Relaxed structures: In3Al2N3P2

In In3Al2N3P2, a fraction x of the N atoms was replaced by As. Every composition used one cell of 10 atoms with 3 of these sites, and the atoms and the lattice relaxed.

In3Al2N3P2 (Cm), relaxed in HSE06:
{"group": "Cm", "cell": {"a": 18.536, "b": 3.602, "c": 5.127, "beta": 104.05}, "sites": [["Al", "2a", 0.0802, 0.5, 0.5393], ["Al", "2a", 0.4037, 0, 0.4611], ["In", "2a", 0.0149, 0, 0.9692], ["In", "2a", 0.2025, 0, 0.2617], ["In", "2a", 0.3033, 0.5, 0.7833], ["N", "2a", 0.0938, 0, 0.3737], ["N", "2a", 0.3107, 0, 0.5507], ["N", "2a", 0.4996, 0, 0.7097], ["P", "2a", 0.1839, 0.5, 0.9178], ["P", "2a", 0.4073, 0.5, 0.1835]]}

In3Al2AsN2P2 (Cm), relaxed in PBEsol:
{"group": "Cm", "cell": {"a": 19.781, "b": 3.728, "c": 5.339, "beta": 104.45}, "sites": [["Al", "2a", 0.102, 0.5, 0.5456], ["Al", "2a", 0.3809, 0, 0.4114], ["As", "2a", 0.4982, 0, 0.7178], ["In", "2a", 0.0158, 0, 0.0608], ["In", "2a", 0.2008, 0, 0.2361], ["In", "2a", 0.3029, 0.5, 0.7595], ["N", "2a", 0.1072, 0, 0.3954], ["N", "2a", 0.3002, 0, 0.5316], ["P", "2a", 0.194, 0.5, 0.9214], ["P", "2a", 0.398, 0.5, 0.1704]]}

In3Al2AsN2P2 (Cm), relaxed in r2SCAN+D3(BJ)-ATM:
{"group": "Cm", "cell": {"a": 19.744, "b": 3.738, "c": 5.329, "beta": 104.39}, "sites": [["Al", "2a", 0.1015, 0.5, 0.5482], ["Al", "2a", 0.3816, 0, 0.411], ["As", "2a", 0.4982, 0, 0.7195], ["In", "2a", 0.0153, 0, 0.0589], ["In", "2a", 0.2008, 0, 0.2357], ["In", "2a", 0.3032, 0.5, 0.7587], ["N", "2a", 0.107, 0, 0.3954], ["N", "2a", 0.3008, 0, 0.5307], ["P", "2a", 0.194, 0.5, 0.9209], ["P", "2a", 0.3975, 0.5, 0.171]]}

In3Al2AsN2P2 (Cm), relaxed in HSE06:
{"group": "Cm", "cell": {"a": 19.776, "b": 3.745, "c": 5.339, "beta": 104.43}, "sites": [["Al", "2a", 0.1016, 0.5, 0.5482], ["Al", "2a", 0.3812, 0, 0.411], ["As", "2a", 0.4982, 0, 0.7206], ["In", "2a", 0.0154, 0, 0.0597], ["In", "2a", 0.2008, 0, 0.2354], ["In", "2a", 0.3033, 0.5, 0.7583], ["N", "2a", 0.1071, 0, 0.3936], ["N", "2a", 0.3005, 0, 0.5308], ["P", "2a", 0.1943, 0.5, 0.9214], ["P", "2a", 0.3975, 0.5, 0.171]]}

In3Al2As2NP2 (Cm), relaxed in PBEsol:
{"group": "Cm", "cell": {"a": 20.546, "b": 3.975, "c": 5.498, "beta": 105.25}, "sites": [["Al", "2a", 0.0802, 0.5, 0.5503], ["Al", "2a", 0.4227, 0, 0.4128], ["As", "2a", 0.0912, 0, 0.8193], ["As", "2a", 0.3156, 0, 0.0776], ["In", "2a", 0.2006, 0, 0.1862], ["In", "2a", 0.2985, 0.5, 0.7687], ["In", "2a", 0.4973, 0.5, 0.0655], ["N", "2a", 0.4998, 0, 0.2863], ["P", "2a", 0.1858, 0.5, 0.4452], ["P", "2a", 0.4084, 0.5, 0.6382]]}

In3Al2As2NP2 (Cm), relaxed in HSE06:
{"group": "Cm", "cell": {"a": 20.56, "b": 3.983, "c": 5.52, "beta": 105.28}, "sites": [["Al", "2a", 0.0801, 0.5, 0.5505], ["Al", "2a", 0.4226, 0, 0.4119], ["As", "2a", 0.0913, 0, 0.8191], ["As", "2a", 0.3154, 0, 0.077], ["In", "2a", 0.2005, 0, 0.187], ["In", "2a", 0.2987, 0.5, 0.7698], ["In", "2a", 0.4974, 0.5, 0.0641], ["N", "2a", 0.4998, 0, 0.2875], ["P", "2a", 0.1858, 0.5, 0.4453], ["P", "2a", 0.4085, 0.5, 0.6378]]}

In3Al2As3P2 (Cm), relaxed in r2SCAN:
{"group": "Cm", "cell": {"a": 21.464, "b": 4.127, "c": 5.857, "beta": 105.66}, "sites": [["Al", "2a", 0.0977, 0.5, 0.5886], ["Al", "2a", 0.3991, 0, 0.4053], ["As", "2a", 0.194, 0.5, 0.9276], ["As", "2a", 0.4, 0.5, 0.1738], ["As", "2a", 0.4998, 0, 0.7308], ["In", "2a", 0.003, 0, 0.0097], ["In", "2a", 0.1994, 0, 0.2054], ["In", "2a", 0.3014, 0.5, 0.7929], ["P", "2a", 0.101, 0, 0.3754], ["P", "2a", 0.3048, 0, 0.5403]]}

In3Al2As3P2 (Cm), relaxed in PBEsol:
{"group": "Cm", "cell": {"a": 21.405, "b": 4.118, "c": 5.834, "beta": 105.64}, "sites": [["Al", "2a", 0.1011, 0.5, 0.5948], ["Al", "2a", 0.4024, 0, 0.4122], ["As", "2a", 0.0002, 0.5, 0.2684], ["As", "2a", 0.0999, 0, 0.8268], ["As", "2a", 0.3059, 0, 0.072], ["In", "2a", 0.1986, 0, 0.2073], ["In", "2a", 0.3006, 0.5, 0.7945], ["In", "2a", 0.4967, 0.5, 0.9897], ["P", "2a", 0.1956, 0.5, 0.4594], ["P", "2a", 0.3989, 0.5, 0.6249]]}

In3Al2As3P2 (Cm), relaxed in HSE06:
{"group": "Cm", "cell": {"a": 21.461, "b": 4.128, "c": 5.855, "beta": 105.65}, "sites": [["Al", "2a", 0.101, 0.5, 0.5945], ["Al", "2a", 0.4023, 0, 0.4116], ["As", "2a", 0.0002, 0.5, 0.2685], ["As", "2a", 0.1, 0, 0.8267], ["As", "2a", 0.3059, 0, 0.072], ["In", "2a", 0.1986, 0, 0.2074], ["In", "2a", 0.3006, 0.5, 0.7947], ["In", "2a", 0.4969, 0.5, 0.9899], ["P", "2a", 0.1954, 0.5, 0.4595], ["P", "2a", 0.399, 0.5, 0.6251]]}
